Relaxed structures: LaAu6Si2

In LaAu6Si2, one Si atom in 8 was replaced by Ga, Ge or In. All runs used one cell of 36 atoms, in which the atoms and the lattice relaxed.

LaAu6Si2 (P4/mmm), relaxed in r2SCAN:
{"group": "P4/mmm", "cell": {"a": 4.377, "c": 8.773}, "sites": [["Au", "1b", 0, 0, 0.5], ["Au", "1d", 0.5, 0.5, 0.5], ["Au", "4i", 0, 0.5, 0.2776], ["La", "1a", 0, 0, 0], ["Si", "2h", 0.5, 0.5, 0.1357]]}

LaAu6Si2 (P4/mmm), relaxed in r2SCAN+rVV10:
{"group": "P4/mmm", "cell": {"a": 4.35, "c": 8.751}, "sites": [["Au", "1b", 0, 0, 0.5], ["Au", "1d", 0.5, 0.5, 0.5], ["Au", "4i", 0, 0.5, 0.2786], ["La", "1a", 0, 0, 0], ["Si", "2h", 0.5, 0.5, 0.1354]]}

LaAu6Si2 (P4/mmm), relaxed in HSE06:
{"group": "P4/mmm", "cell": {"a": 4.35, "c": 8.854}, "sites": [["Au", "1b", 0, 0, 0.5], ["Au", "1d", 0.5, 0.5, 0.5], ["Au", "4i", 0, 0.5, 0.2778], ["La", "1a", 0, 0, 0], ["Si", "2h", 0.5, 0.5, 0.134]]}

Ga substituting for Si in LaAu6Si2 (P4/mmm), 1 in 8, relaxed in r2SCAN:
{"group": "I4mm", "cell": {"a": 8.812, "c": 17.408}, "sites": [["Au", "2a", 0, 0, 0.0008], ["Au", "2a", 0, 0, 0.4966], ["Au", "4b", 0, 0.5, 0.0017], ["Au", "8c", 0.25, 0.25, 0.0002], ["Au", "8d", 0, 0.2481, 0.6107], ["Au", "8d", 0, 0.2495, 0.8892], ["Au", "8d", 0, 0.2515, 0.1107], ["Au", "8d", 0, 0.2554, 0.3903], ["Ga", "2a", 0, 0, 0.3183], ["La", "8c", 0.2493, 0.2493, 0.75], ["Si", "2a", 0, 0, 0.1774], ["Si", "2a", 0, 0, 0.6819], ["Si", "2a", 0, 0, 0.8193], ["Si", "4b", 0, 0.5, 0.1809], ["Si", "4b", 0, 0.5, 0.318]]}

Ga substituting for Si in LaAu6Si2 (P4/mmm), 1 in 8, relaxed in PBEsol:
{"group": "I4mm", "cell": {"a": 8.681, "c": 17.413}, "sites": [["Au", "2a", 0, 0, 0.0006], ["Au", "2a", 0, 0, 0.4977], ["Au", "4b", 0, 0.5, 0.0012], ["Au", "8c", 0.2499, 0.2499, 0.0002], ["Au", "8d", 0, 0.2486, 0.61], ["Au", "8d", 0, 0.2494, 0.89], ["Au", "8d", 0, 0.2517, 0.1099], ["Au", "8d", 0, 0.2543, 0.3911], ["Ga", "2a", 0, 0, 0.3169], ["La", "8c", 0.2491, 0.2491, 0.75], ["Si", "2a", 0, 0, 0.1777], ["Si", "2a", 0, 0, 0.6822], ["Si", "2a", 0, 0, 0.8184], ["Si", "4b", 0, 0.5, 0.1817], ["Si", "4b", 0, 0.5, 0.318]]}

Ga substituting for Si in LaAu6Si2 (P4/mmm), 1 in 8, relaxed in r2SCAN+rVV10:
{"group": "I4mm", "cell": {"a": 8.756, "c": 17.369}, "sites": [["Au", "2a", 0, 0, 0.0007], ["Au", "2a", 0, 0, 0.497], ["Au", "4b", 0, 0.5, 0.0014], ["Au", "8c", 0.25, 0.25, 0.0002], ["Au", "8d", 0, 0.2483, 0.6103], ["Au", "8d", 0, 0.2495, 0.8897], ["Au", "8d", 0, 0.2515, 0.1102], ["Au", "8d", 0, 0.2548, 0.3907], ["Ga", "2a", 0, 0, 0.3179], ["La", "8c", 0.2494, 0.2494, 0.75], ["Si", "2a", 0, 0, 0.1776], ["Si", "2a", 0, 0, 0.6821], ["Si", "2a", 0, 0, 0.8189], ["Si", "4b", 0, 0.5, 0.1812], ["Si", "4b", 0, 0.5, 0.318]]}

Ga substituting for Si in LaAu6Si2 (P4/mmm), 1 in 8, relaxed in HSE06:
{"group": "I4mm", "cell": {"a": 8.759, "c": 17.572}, "sites": [["Au", "2a", 0, 0, 0.0008], ["Au", "2a", 0, 0, 0.4968], ["Au", "4b", 0, 0.5, 0.0016], ["Au", "8c", 0.2497, 0.2497, 0.0002], ["Au", "8d", 0, 0.2483, 0.6103], ["Au", "8d", 0, 0.2492, 0.8894], ["Au", "8d", 0, 0.2513, 0.1106], ["Au", "8d", 0, 0.2559, 0.3908], ["Ga", "2a", 0, 0, 0.3181], ["La", "8c", 0.249, 0.249, 0.7498], ["Si", "2a", 0, 0, 0.1787], ["Si", "2a", 0, 0, 0.6825], ["Si", "2a", 0, 0, 0.8181], ["Si", "4b", 0, 0.5, 0.1817], ["Si", "4b", 0, 0.5, 0.3172]]}

Ge substituting for Si in LaAu6Si2 (P4/mmm), 1 in 8, relaxed in r2SCAN:
{"group": "I4mm", "cell": {"a": 8.783, "c": 17.521}, "sites": [["Au", "2a", 0, 0, 0.5009], ["Au", "2a", 0, 0, 0.9996], ["Au", "4b", 0, 0.5, 0.0007], ["Au", "8c", 0.2498, 0.2498, 0.0001], ["Au", "8d", 0, 0.2488, 0.3887], ["Au", "8d", 0, 0.2494, 0.1117], ["Au", "8d", 0, 0.2532, 0.6104], ["Au", "8d", 0, 0.2543, 0.8909], ["Ge", "2a", 0, 0, 0.8138], ["La", "8c", 0.2498, 0.2498, 0.7501], ["Si", "2a", 0, 0, 0.1818], ["Si", "2a", 0, 0, 0.3178], ["Si", "2a", 0, 0, 0.6745], ["Si", "4b", 0, 0.5, 0.1828], ["Si", "4b", 0, 0.5, 0.3185]]}

Ge substituting for Si in LaAu6Si2 (P4/mmm), 1 in 8, relaxed in PBEsol:
{"group": "I4mm", "cell": {"a": 8.639, "c": 17.572}, "sites": [["Au", "2a", 0, 0, 0.5006], ["Au", "2a", 0, 0, 0.9998], ["Au", "4b", 0, 0.5, 0.0005], ["Au", "8c", 0.25, 0.25, 0.5002], ["Au", "8d", 0, 0.2491, 0.3895], ["Au", "8d", 0, 0.2496, 0.1108], ["Au", "8d", 0, 0.2529, 0.6097], ["Au", "8d", 0, 0.2535, 0.8915], ["Ge", "2a", 0, 0, 0.8134], ["La", "8c", 0.2499, 0.2499, 0.2501], ["Si", "2a", 0, 0, 0.1825], ["Si", "2a", 0, 0, 0.3171], ["Si", "2a", 0, 0, 0.6758], ["Si", "4b", 0, 0.5, 0.1834], ["Si", "4b", 0, 0.5, 0.3179]]}

Ge substituting for Si in LaAu6Si2 (P4/mmm), 1 in 8, relaxed in r2SCAN+rVV10:
{"group": "I4mm", "cell": {"a": 8.716, "c": 17.52}, "sites": [["Au", "2a", 0, 0, 0.0007], ["Au", "2a", 0, 0, 0.4997], ["Au", "4b", 0, 0.5, 0.0006], ["Au", "8c", 0.2499, 0.2499, 0.5001], ["Au", "8d", 0, 0.249, 0.8892], ["Au", "8d", 0, 0.2495, 0.6112], ["Au", "8d", 0, 0.253, 0.11], ["Au", "8d", 0, 0.2539, 0.3912], ["Ge", "2a", 0, 0, 0.3136], ["La", "8c", 0.2498, 0.2498, 0.2501], ["Si", "2a", 0, 0, 0.1752], ["Si", "2a", 0, 0, 0.6823], ["Si", "2a", 0, 0, 0.8174], ["Si", "4b", 0, 0.5, 0.1831], ["Si", "4b", 0, 0.5, 0.3181]]}

Ge substituting for Si in LaAu6Si2 (P4/mmm), 1 in 8, relaxed in HSE06:
{"group": "I4mm", "cell": {"a": 8.719, "c": 17.72}, "sites": [["Au", "2a", 0, 0, 0.5006], ["Au", "2a", 0, 0, 0.9996], ["Au", "4b", 0, 0.5, 0.0007], ["Au", "8c", 0.25, 0.25, 0.5001], ["Au", "8d", 0, 0.249, 0.3888], ["Au", "8d", 0, 0.2495, 0.1114], ["Au", "8d", 0, 0.2527, 0.6104], ["Au", "8d", 0, 0.2541, 0.8908], ["Ge", "2a", 0, 0, 0.8135], ["La", "8c", 0.25, 0.25, 0.75], ["Si", "2a", 0, 0, 0.1829], ["Si", "2a", 0, 0, 0.3168], ["Si", "2a", 0, 0, 0.6764], ["Si", "4b", 0, 0.5, 0.1836], ["Si", "4b", 0, 0.5, 0.3174]]}

In substituting for Si in LaAu6Si2 (P4/mmm), 1 in 8, relaxed in r2SCAN:
{"group": "I4mm", "cell": {"a": 8.985, "c": 17.033}, "sites": [["Au", "2a", 0, 0, 0.0011], ["Au", "2a", 0, 0, 0.4938], ["Au", "4b", 0, 0.5, 0.0059], ["Au", "8c", 0.2495, 0.2495, 0.0003], ["Au", "8d", 0, 0.2458, 0.6101], ["Au", "8d", 0, 0.249, 0.8891], ["Au", "8d", 0, 0.2526, 0.1099], ["Au", "8d", 0, 0.2682, 0.3945], ["In", "2a", 0, 0, 0.3218], ["La", "8c", 0.2475, 0.2475, 0.7493], ["Si", "2a", 0, 0, 0.1681], ["Si", "2a", 0, 0, 0.6801], ["Si", "2a", 0, 0, 0.8221], ["Si", "4b", 0, 0.5, 0.1771], ["Si", "4b", 0, 0.5, 0.3172]]}

In substituting for Si in LaAu6Si2 (P4/mmm), 1 in 8, relaxed in PBEsol:
{"group": "I4mm", "cell": {"a": 8.758, "c": 17.347}, "sites": [["Au", "2a", 0, 0, 0.5014], ["Au", "2a", 0, 0, 0.9951], ["Au", "4b", 0, 0.5, 0.0041], ["Au", "8c", 0.2491, 0.2491, 0.5004], ["Au", "8d", 0, 0.2469, 0.1094], ["Au", "8d", 0, 0.248, 0.3898], ["Au", "8d", 0, 0.2536, 0.6094], ["Au", "8d", 0, 0.2658, 0.8948], ["In", "2a", 0, 0, 0.8183], ["La", "8c", 0.2469, 0.2469, 0.2492], ["Si", "2a", 0, 0, 0.1815], ["Si", "2a", 0, 0, 0.3187], ["Si", "2a", 0, 0, 0.6703], ["Si", "4b", 0, 0.5, 0.1804], ["Si", "4b", 0, 0.5, 0.3168]]}

In substituting for Si in LaAu6Si2 (P4/mmm), 1 in 8, relaxed in r2SCAN+rVV10:
{"group": "I4mm", "cell": {"a": 8.894, "c": 17.095}, "sites": [["Au", "2a", 0, 0, 0.0013], ["Au", "2a", 0, 0, 0.494], ["Au", "4b", 0, 0.5, 0.0052], ["Au", "8c", 0.2494, 0.2494, 0.0003], ["Au", "8d", 0, 0.246, 0.6095], ["Au", "8d", 0, 0.2487, 0.8897], ["Au", "8d", 0, 0.2529, 0.1095], ["Au", "8d", 0, 0.2673, 0.3947], ["In", "2a", 0, 0, 0.3207], ["La", "8c", 0.2474, 0.2474, 0.7493], ["Si", "2a", 0, 0, 0.169], ["Si", "2a", 0, 0, 0.6807], ["Si", "2a", 0, 0, 0.8209], ["Si", "4b", 0, 0.5, 0.1782], ["Si", "4b", 0, 0.5, 0.317]]}

In substituting for Si in LaAu6Si2 (P4/mmm), 1 in 8, relaxed in HSE06:
{"group": "I4mm", "cell": {"a": 8.832, "c": 17.518}, "sites": [["Au", "2a", 0, 0, 0.0016], ["Au", "2a", 0, 0, 0.494], ["Au", "4b", 0, 0.5, 0.0047], ["Au", "8c", 0.2491, 0.2491, 0.0004], ["Au", "8d", 0, 0.2465, 0.6097], ["Au", "8d", 0, 0.2476, 0.8892], ["Au", "8d", 0, 0.2528, 0.1102], ["Au", "8d", 0, 0.2679, 0.3943], ["In", "2a", 0, 0, 0.3202], ["La", "8c", 0.247, 0.247, 0.749], ["Si", "2a", 0, 0, 0.172], ["Si", "2a", 0, 0, 0.6818], ["Si", "2a", 0, 0, 0.8184], ["Si", "4b", 0, 0.5, 0.1801], ["Si", "4b", 0, 0.5, 0.3157]]}
